Relaxed structures: InGa2N3

In InGa2N3, every N atom was replaced by As or Sb. Each began in the structure of InGa2N3, and the atoms and the lattice relaxed within its symmetry.

InGa2As3 (P63mc), relaxed in PBEsol (VASP):
{"group": "P6_3mc", "cell": {"a": 4.09, "c": 20.327}, "sites": [["As", "2b", "1/3", "2/3", 0.0419], ["As", "2b", "1/3", "2/3", 0.3823], ["As", "2b", "1/3", "2/3", 0.7024], ["Ga", "2b", "1/3", "2/3", 0.1634], ["Ga", "2b", "1/3", "2/3", 0.503], ["In", "2b", "1/3", "2/3", 0.8319]]}

InGa2Sb3 (P63mc), relaxed in PBEsol (VASP):
{"group": "P6_3mc", "cell": {"a": 4.411, "c": 21.808}, "sites": [["Ga", "2b", "1/3", "2/3", 0.1641], ["Ga", "2b", "1/3", "2/3", 0.5032], ["In", "2b", "1/3", "2/3", 0.8317], ["Sb", "2b", "1/3", "2/3", 0.0419], ["Sb", "2b", "1/3", "2/3", 0.3815], ["Sb", "2b", "1/3", "2/3", 0.7026]]}
